Relaxed structures: Mo3InTe3

Biaxial strain was applied to Mo3InTe3 in the (0001) plane. Positive strain is tensile. Indices refer to the conventional cell of the ordered crystal (P63/m). The atoms and the rest of the lattice relaxed, so that the only stress is the imposed one.

Mo3InTe3 (P63/m), relaxed in r2SCAN:
{"group": "P6_3/m", "cell": {"a": 9.618, "c": 4.591}, "sites": [["In", "2c", "1/3", "2/3", 0.25], ["Mo", "6h", 0.0277, 0.8576, 0.25], ["Te", "6h", 0.0611, 0.6948, 0.75]]}

Mo3InTe3 (P63/m), -3% biaxial strain in the (0001) plane, relaxed in r2SCAN:
{"group": "P6_3/m", "cell": {"a": 9.329, "c": 4.627}, "sites": [["In", "2d", "1/3", "2/3", 0.75], ["Mo", "6h", 0.0325, 0.1765, 0.75], ["Te", "6h", 0.0712, 0.3777, 0.25]]}

Mo3InTe3 (P63/m), -3% biaxial strain in the (0001) plane, relaxed in LDA:
{"group": "P6_3/m", "cell": {"a": 8.939, "c": 4.581}, "sites": [["In", "2d", "1/3", "2/3", 0.75], ["Mo", "6h", 0.0358, 0.1841, 0.75], ["Te", "6h", 0.0763, 0.3888, 0.25]]}

Mo3InTe3 (P63/m), -1.5% biaxial strain in the (0001) plane, relaxed in r2SCAN:
{"group": "P6_3/m", "cell": {"a": 9.473, "c": 4.608}, "sites": [["In", "2c", "1/3", "2/3", 0.25], ["Mo", "6h", 0.0302, 0.8569, 0.25], ["Te", "6h", 0.0666, 0.6943, 0.75]]}

Mo3InTe3 (P63/m), -1.5% biaxial strain in the (0001) plane, relaxed in LDA:
{"group": "P6_3/m", "cell": {"a": 9.077, "c": 4.556}, "sites": [["In", "2c", "1/3", "2/3", 0.25], ["Mo", "6h", 0.0332, 0.8525, 0.25], ["Te", "6h", 0.0718, 0.6885, 0.75]]}

Mo3InTe3 (P63/m), +1.5% biaxial strain in the (0001) plane, relaxed in r2SCAN:
{"group": "P6_3/m", "cell": {"a": 9.762, "c": 4.577}, "sites": [["In", "2c", "1/3", "2/3", 0.25], ["Mo", "6h", 0.0254, 0.8583, 0.25], ["Te", "6h", 0.0562, 0.6957, 0.75]]}

Mo3InTe3 (P63/m), +1.5% biaxial strain in the (0001) plane, relaxed in LDA:
{"group": "P6_3/m", "cell": {"a": 9.354, "c": 4.516}, "sites": [["In", "2d", "1/3", "2/3", 0.75], ["Mo", "6h", 0.0281, 0.1742, 0.75], ["Te", "6h", 0.0615, 0.3718, 0.25]]}

Mo3InTe3 (P63/m), +3% biaxial strain in the (0001) plane, relaxed in r2SCAN:
{"group": "P6_3/m", "cell": {"a": 9.906, "c": 4.565}, "sites": [["In", "2c", "1/3", "2/3", 0.25], ["Mo", "6h", 0.0232, 0.8591, 0.25], ["Te", "6h", 0.0511, 0.6965, 0.75]]}

Mo3InTe3 (P63/m), +3% biaxial strain in the (0001) plane, relaxed in LDA:
{"group": "P6_3/m", "cell": {"a": 9.492, "c": 4.5}, "sites": [["In", "2c", "1/3", "2/3", 0.25], ["Mo", "6h", 0.0256, 0.8546, 0.25], ["Te", "6h", 0.0562, 0.6903, 0.75]]}

Mo3InTe3 (P63/m), +3% biaxial strain in the (0001) plane, other dimensions held, relaxed in r2SCAN:
{"group": "P6_3/m", "cell": {"a": 9.906, "c": 4.591}, "sites": [["In", "2c", "1/3", "2/3", 0.25], ["Mo", "6h", 0.0239, 0.8596, 0.25], ["Te", "6h", 0.0526, 0.6981, 0.75]]}

Mo3InTe3 (P63/m), +3% biaxial strain in the (0001) plane, other dimensions held, relaxed in LDA:
{"group": "P6_3/m", "cell": {"a": 9.492, "c": 4.534}, "sites": [["In", "2c", "1/3", "2/3", 0.25], ["Mo", "6h", 0.0261, 0.855, 0.25], ["Te", "6h", 0.0571, 0.6916, 0.75]]}
